Relaxed structures: Al3As2Sb

In Al3As2Sb, every Al atom was replaced by Ga or In. Each began in the structure of Al3As2Sb, and the atoms and the lattice relaxed within its symmetry.

Al3As2Sb (I-4m2), relaxed in PBE+D3 (VASP):
{"group": "I-4m2", "cell": {"a": 4.151, "c": 17.553}, "sites": [["Al", "2a", 0, 0, 0], ["Al", "4e", 0, 0, 0.3423], ["As", "4f", 0, 0.5, 0.0786], ["Sb", "2d", 0, 0.5, 0.75]]}

Ga3As2Sb (I-4m2), relaxed in PBE+D3 (VASP):
{"group": "I-4m2", "cell": {"a": 4.154, "c": 17.539}, "sites": [["As", "4f", 0, 0.5, 0.0792], ["Ga", "2a", 0, 0, 0], ["Ga", "4e", 0, 0, 0.3413], ["Sb", "2d", 0, 0.5, 0.75]]}

In3As2Sb (I-4m2), relaxed in PBE+D3 (VASP):
{"group": "I-4m2", "cell": {"a": 4.456, "c": 18.779}, "sites": [["As", "4f", 0, 0.5, 0.0793], ["In", "2a", 0, 0, 0], ["In", "4e", 0, 0, 0.341], ["Sb", "2d", 0, 0.5, 0.75]]}

Ga3As2Sb (I-4m2), held on the lattice of Al3As2Sb, relaxed in PBEsol (GPAW):
{"group": "I-4m2", "cell": {"a": 4.135, "c": 17.478}, "sites": [["As", "4f", 0, 0.5, 0.0795], ["Ga", "2a", 0, 0, 0], ["Ga", "4e", 0, 0, 0.3409], ["Sb", "2d", 0, 0.5, 0.75]]}

Ga3As2Sb (I-4m2), held on the lattice of Al3As2Sb, relaxed in PBE+D3 (VASP):
{"group": "I-4m2", "cell": {"a": 4.151, "c": 17.553}, "sites": [["As", "4f", 0, 0.5, 0.0792], ["Ga", "2a", 0, 0, 0], ["Ga", "4e", 0, 0, 0.3413], ["Sb", "2d", 0, 0.5, 0.75]]}

Ga3As2Sb (I-4m2), held on the lattice of Al3As2Sb, relaxed in LDA (CP2K):
{"group": "I-4m2", "cell": {"a": 4.099, "c": 17.317}, "sites": [["As", "4f", 0, 0.5, 0.0794], ["Ga", "2a", 0, 0, 0], ["Ga", "4e", 0, 0, 0.341], ["Sb", "2d", 0, 0.5, 0.75]]}
